Relaxed structures: HfTiV2O8

The amount of Cl in HfTiV2O8 was varied, by putting it in place of one O atom (site 6 of 8) in cells of 24 and 12 atoms. In each cell the atoms and the lattice relaxed.

Cl substituting for O (site 6 of 8) in HfTiV2O8 (Pm), 6.25% Cl, spin-polarized, relaxed in PBEsol (VASP):
24
Lattice="-5.9081 3.7282 -0.0331 5.9081 3.7282 0.0331 -0.0534 -3.7282 -9.2046" pbc="T T T"
O -2.979 0 -8.562
O 3.245 0 -8.381
Ti -3.095 1.854 -8.029
Ti 2.813 1.874 -7.996
O 1.21 -1.846 -7.25
O 1.21 1.846 -7.25
O -1.849 1.645 -6.718
O 4.059 2.084 -6.685
Hf -0.156 -1.803 -5.832
Hf -0.156 1.803 -5.832
O -0.07 3.728 -5.3
O 0.446 0 -5.194
O -0.328 1.801 -3.726
O -0.328 5.656 -3.726
V -0.213 3.728 -3.347
V 0.106 0 -3.232
Cl 2.083 3.728 -3.122
O -4.268 3.728 -2.48
O -1.387 3.728 -2.025
O -1.083 0 -1.832
V -2.953 3.728 -1.24
V 3.29 3.728 -1.076
O -3.072 1.811 -0.827
O 2.836 1.918 -0.794

Cl substituting for O (site 6 of 8) in HfTiV2O8 (Pm), 12.5% Cl, spin-polarized, relaxed in PBEsol (VASP):
12
Lattice="0 -3.6425 0 -5.8398 0 -0.1993 -0.3209 0 -9.7561" pbc="T T T"
O -2.788 0 -9.049
Ti -3.199 -1.821 -8.533
O -4.816 -1.821 -7.84
O -2.027 -1.821 -7.131
Hf -0.345 -1.821 -6.204
O -5.713 0 -5.777
O -0.716 -1.821 -4.093
V -0.352 0 -3.598
Cl -3.967 0 -3.265
O -1.281 0 -2.041
V -2.756 0 -1.186
O -3.165 -1.821 -0.817
